Relaxed structures: BAs

A uniaxial stress strained BAs along [110]. Positive strain is tensile. The atoms and the rest of the lattice relaxed, so that the only stress is the imposed one.

BAs (F-43m), relaxed in mBEEF (VASP):
{"group": "F-43m", "cell": {"a": 4.772}, "sites": [["As", "4d", 0.25, 0.25, 0.75], ["B", "4a", 0, 0, 0]]}

BAs (F-43m), -0.8% uniaxial strain along [110], relaxed in r2SCAN (VASP):
{"group": "Imm2", "cell": {"a": 3.358, "b": 3.385, "c": 4.795}, "sites": [["As", "2b", 0, 0.5, 0.7503], ["B", "2a", 0, 0, 0.9997]]}

BAs (F-43m), -0.8% uniaxial strain along [110], relaxed in PBEsol (Quantum ESPRESSO):
{"group": "Imm2", "cell": {"a": 3.345, "b": 3.372, "c": 4.778}, "sites": [["As", "2b", 0, 0.5, 0.7504], ["B", "2a", 0, 0, 0.9996]]}

BAs (F-43m), -0.8% uniaxial strain along [110], relaxed in LDA (GPAW):
{"group": "Imm2", "cell": {"a": 3.324, "b": 3.352, "c": 4.749}, "sites": [["As", "2b", 0, 0.5, 0.7504], ["B", "2a", 0, 0, 0.9996]]}

BAs (F-43m), -0.8% uniaxial strain along [110], relaxed in mBEEF (VASP):
{"group": "Imm2", "cell": {"a": 3.348, "b": 3.375, "c": 4.781}, "sites": [["As", "2b", 0, 0.5, 0.7503], ["B", "2a", 0, 0, 0.9997]]}

BAs (F-43m), -0.8% uniaxial strain along [110], relaxed in HSE06 (VASP):
{"group": "Imm2", "cell": {"a": 3.346, "b": 3.374, "c": 4.779}, "sites": [["As", "2b", 0, 0.5, 0.2496], ["B", "2a", 0, 0, 0.0004]]}

BAs (F-43m), +0.8% uniaxial strain along [110], relaxed in r2SCAN (VASP):
{"group": "Imm2", "cell": {"a": 3.384, "b": 3.412, "c": 4.778}, "sites": [["As", "2b", 0, 0.5, 0.7503], ["B", "2a", 0, 0, 0.9997]]}

BAs (F-43m), +0.8% uniaxial strain along [110], relaxed in PBEsol (Quantum ESPRESSO):
{"group": "Imm2", "cell": {"a": 3.371, "b": 3.399, "c": 4.759}, "sites": [["As", "2b", 0, 0.5, 0.7504], ["B", "2a", 0, 0, 0.9996]]}

BAs (F-43m), +0.8% uniaxial strain along [110], relaxed in LDA (GPAW):
{"group": "Imm2", "cell": {"a": 3.35, "b": 3.378, "c": 4.729}, "sites": [["As", "2b", 0, 0.5, 0.2496], ["B", "2a", 0, 0, 0.0004]]}

BAs (F-43m), +0.8% uniaxial strain along [110], relaxed in mBEEF (VASP):
{"group": "Imm2", "cell": {"a": 3.374, "b": 3.402, "c": 4.764}, "sites": [["As", "2b", 0, 0.5, 0.2497], ["B", "2a", 0, 0, 0.0003]]}

BAs (F-43m), +0.8% uniaxial strain along [110], relaxed in HSE06 (VASP):
{"group": "Imm2", "cell": {"a": 3.373, "b": 3.4, "c": 4.761}, "sites": [["As", "2b", 0, 0.5, 0.2496], ["B", "2a", 0, 0, 0.0004]]}

BAs (F-43m), +1.6% uniaxial strain along [110], relaxed in r2SCAN (VASP):
{"group": "Imm2", "cell": {"a": 3.384, "b": 3.439, "c": 4.769}, "sites": [["As", "2b", 0, 0.5, 0.7506], ["B", "2a", 0, 0, 0.9994]]}

BAs (F-43m), +1.6% uniaxial strain along [110], relaxed in PBEsol (Quantum ESPRESSO):
{"group": "Imm2", "cell": {"a": 3.371, "b": 3.426, "c": 4.749}, "sites": [["As", "2b", 0, 0.5, 0.7507], ["B", "2a", 0, 0, 0.9993]]}

BAs (F-43m), +1.6% uniaxial strain along [110], relaxed in LDA (GPAW):
{"group": "Imm2", "cell": {"a": 3.35, "b": 3.405, "c": 4.719}, "sites": [["As", "2b", 0, 0.5, 0.7508], ["B", "2a", 0, 0, 0.9992]]}

BAs (F-43m), +1.6% uniaxial strain along [110], relaxed in mBEEF (VASP):
{"group": "Imm2", "cell": {"a": 3.374, "b": 3.429, "c": 4.755}, "sites": [["As", "2b", 0, 0.5, 0.7506], ["B", "2a", 0, 0, 0.9994]]}

BAs (F-43m), +1.6% uniaxial strain along [110], relaxed in HSE06 (VASP):
{"group": "Imm2", "cell": {"a": 3.372, "b": 3.427, "c": 4.752}, "sites": [["As", "2b", 0, 0.5, 0.2493], ["B", "2a", 0, 0, 0.0007]]}

BAs (F-43m), +1.6% uniaxial strain along [110], other dimensions held, relaxed in r2SCAN (VASP):
{"group": "Imm2", "cell": {"a": 3.385, "b": 3.439, "c": 4.787}, "sites": [["As", "2b", 0, 0.5, 0.7506], ["B", "2a", 0, 0, 0.9994]]}

BAs (F-43m), +1.6% uniaxial strain along [110], other dimensions held, relaxed in PBEsol (Quantum ESPRESSO):
{"group": "Imm2", "cell": {"a": 3.372, "b": 3.426, "c": 4.769}, "sites": [["As", "2b", 0, 0.5, 0.7507], ["B", "2a", 0, 0, 0.9993]]}

BAs (F-43m), +1.6% uniaxial strain along [110], other dimensions held, relaxed in LDA (GPAW):
{"group": "Imm2", "cell": {"a": 3.351, "b": 3.405, "c": 4.739}, "sites": [["As", "2b", 0, 0.5, 0.7507], ["B", "2a", 0, 0, 0.9993]]}

BAs (F-43m), +1.6% uniaxial strain along [110], other dimensions held, relaxed in mBEEF (VASP):
{"group": "Imm2", "cell": {"a": 3.375, "b": 3.429, "c": 4.772}, "sites": [["As", "2b", 0, 0.5, 0.2494], ["B", "2a", 0, 0, 0.0006]]}

BAs (F-43m), +1.6% uniaxial strain along [110], other dimensions held, relaxed in HSE06 (VASP):
{"group": "Imm2", "cell": {"a": 3.373, "b": 3.427, "c": 4.77}, "sites": [["As", "2b", 0, 0.5, 0.7507], ["B", "2a", 0, 0, 0.9993]]}
